Relaxed structures: AlI3

Biaxial strain was applied to a sheet of AlI3 in its plane. Positive strain is tensile. Only the atoms relaxed in the strained cells.

A sheet of AlI3, relaxed in r2SCAN (VASP):
8
Lattice="7.0094 -0.0023 0 -3.5028 6.0715 0 0 0 16.1314" pbc="T T F"
I 3.001 0.872 6.476
I -0.743 3.035 6.476
I 3.002 5.196 6.476
Al 5.257 1.01 8.066
Al -1.751 5.059 8.066
I 0.504 0.873 9.656
I 4.25 3.034 9.656
I 0.506 5.197 9.656

A sheet of AlI3, +1% biaxial strain in its plane, relaxed in r2SCAN (VASP):
8
Lattice="7.0797 -0.0023 0 -3.5379 6.1324 0 0 0 16.1314" pbc="T T F"
I 3.041 0.863 6.48
I -0.771 3.066 6.48
I 3.043 5.266 6.48
Al 5.31 1.02 8.066
Al -1.768 5.11 8.066
I 0.499 0.864 9.651
I 4.313 3.064 9.651
I 0.501 5.267 9.651

A sheet of AlI3, +1% biaxial strain in its plane, relaxed in PBE (GPAW):
8
Lattice="7.1402 -0.0023 0 -3.5681 6.1848 0 0 0 16.1314" pbc="T T F"
I 3.075 0.856 6.466
I -0.794 3.092 6.466
I 3.077 5.325 6.466
Al 5.355 1.029 8.066
Al -1.783 5.154 8.066
I 0.495 0.857 9.665
I 4.366 3.09 9.665
I 0.497 5.326 9.665

A sheet of AlI3, +2% biaxial strain in its plane, relaxed in r2SCAN (VASP):
8
Lattice="7.1498 -0.0023 0 -3.5729 6.1931 0 0 0 16.1314" pbc="T T F"
I 3.081 0.855 6.484
I -0.799 3.096 6.484
I 3.083 5.335 6.484
Al 5.363 1.03 8.066
Al -1.786 5.161 8.066
I 0.494 0.855 9.647
I 4.375 3.095 9.647
I 0.496 5.336 9.647

A sheet of AlI3, +2% biaxial strain in its plane, relaxed in PBE (GPAW):
8
Lattice="7.2109 -0.0023 0 -3.6034 6.246 0 0 0 16.1314" pbc="T T F"
I 3.116 0.847 6.47
I -0.823 3.123 6.47
I 3.118 5.396 6.47
Al 5.409 1.039 8.066
Al -1.801 5.205 8.066
I 0.49 0.847 9.661
I 4.43 3.121 9.661
I 0.491 5.397 9.661

A sheet of AlI3, +3% biaxial strain in its plane, relaxed in r2SCAN (VASP):
8
Lattice="7.2199 -0.0023 0 -3.608 6.2538 0 0 0 16.1314" pbc="T T F"
I 3.121 0.846 6.488
I -0.826 3.127 6.488
I 3.123 5.405 6.488
Al 5.415 1.04 8.066
Al -1.803 5.211 8.066
I 0.489 0.846 9.644
I 4.438 3.125 9.644
I 0.491 5.406 9.644

A sheet of AlI3, +3% biaxial strain in its plane, relaxed in PBE (GPAW):
8
Lattice="7.2816 -0.0024 0 -3.6388 6.3072 0 0 0 16.1314" pbc="T T F"
I 3.157 0.837 6.473
I -0.852 3.153 6.473
I 3.159 5.467 6.473
Al 5.462 1.049 8.066
Al -1.819 5.256 8.066
I 0.484 0.838 9.659
I 4.495 3.152 9.659
I 0.486 5.468 9.659
